Relaxed structures: HfTiN2

In HfTiN2, one Hf atom in 12 (site 2 of 3) was replaced by Zr or Mo. All runs used one cell of 48 atoms, in which the atoms and the lattice relaxed.

HfTiN2 (P3m1), relaxed in PBE (VASP):
{"group": "P3m1", "cell": {"a": 3.128, "c": 15.139}, "sites": [["Hf", "1b", "1/3", "2/3", 0.3308], ["Hf", "1b", "1/3", "2/3", 0.8402], ["Hf", "1c", "2/3", "1/3", 0.6623], ["N", "1a", 0, 0, 0.2447], ["N", "1a", 0, 0, 0.7517], ["N", "1b", "1/3", "2/3", 0.0849], ["N", "1b", "1/3", "2/3", 0.5773], ["N", "1c", "2/3", "1/3", 0.4158], ["N", "1c", "2/3", "1/3", 0.9255], ["Ti", "1a", 0, 0, 0.008], ["Ti", "1a", 0, 0, 0.4973], ["Ti", "1c", "2/3", "1/3", 0.1614]]}

Zr substituting for Hf (site 2 of 3) in HfTiN2 (P3m1), 1 in 12, relaxed in PBE (VASP):
{"group": "P3m1", "cell": {"a": 6.259, "c": 15.148}, "sites": [["Hf", "1b", "1/3", "2/3", 0.1588], ["Hf", "1b", "1/3", "2/3", 0.6693], ["Hf", "3d", 0, 0.5, 0.3377], ["Hf", "3d", 0.3328, 0.1664, 0.1599], ["Hf", "3d", 0.333, 0.1665, 0.6696], ["N", "1a", 0, 0, 0.0743], ["N", "1a", 0, 0, 0.5844], ["N", "1b", "1/3", "2/3", 0.4227], ["N", "1b", "1/3", "2/3", 0.915], ["N", "1c", "2/3", "1/3", 0.2481], ["N", "1c", "2/3", "1/3", 0.7554], ["N", "3d", 0.0001, 0.5001, 0.5845], ["N", "3d", 0.1668, 0.3336, 0.7554], ["N", "3d", 0.1689, 0.3378, 0.247], ["N", "3d", 0.3335, 0.1667, 0.915], ["N", "3d", 0.3385, 0.1693, 0.424], ["N", "3d", 0.5004, 0.0008, 0.0743], ["Ti", "1a", 0, 0, 0.8387], ["Ti", "1c", "2/3", "1/3", 0.5032], ["Ti", "1c", "2/3", "1/3", 0.9917], ["Ti", "3d", 0, 0.5, 0.8386], ["Ti", "3d", 0.1659, 0.3317, 0.5025], ["Ti", "3d", 0.1663, 0.3325, 0.9917], ["Zr", "1a", 0, 0, 0.3378]]}

Mo substituting for Hf (site 2 of 3) in HfTiN2 (P3m1), 1 in 12, relaxed in PBE (VASP):
{"group": "P3m1", "cell": {"a": 6.242, "c": 15.124}, "sites": [["Hf", "1b", "1/3", "2/3", 0.1579], ["Hf", "1b", "1/3", "2/3", 0.6684], ["Hf", "3d", 0.3295, 0.1648, 0.1626], ["Hf", "3d", 0.3334, 0.1667, 0.6692], ["Hf", "3d", 0.5002, 0.0005, 0.3382], ["Mo", "1a", 0, 0, 0.3308], ["N", "1a", 0, 0, 0.0755], ["N", "1a", 0, 0, 0.5841], ["N", "1b", "1/3", "2/3", 0.4222], ["N", "1b", "1/3", "2/3", 0.9153], ["N", "1c", "2/3", "1/3", 0.249], ["N", "1c", "2/3", "1/3", 0.7555], ["N", "3d", 0.001, 0.5005, 0.5828], ["N", "3d", 0.1669, 0.3338, 0.7554], ["N", "3d", 0.1717, 0.3435, 0.2472], ["N", "3d", 0.3334, 0.1667, 0.9153], ["N", "3d", 0.3352, 0.1676, 0.4226], ["N", "3d", 0.5007, 0.0015, 0.076], ["Ti", "1a", 0, 0, 0.8388], ["Ti", "1c", "2/3", "1/3", 0.5082], ["Ti", "1c", "2/3", "1/3", 0.992], ["Ti", "3d", 0.0001, 0.5001, 0.8393], ["Ti", "3d", 0.1622, 0.3243, 0.5003], ["Ti", "3d", 0.1659, 0.3318, 0.9918]]}
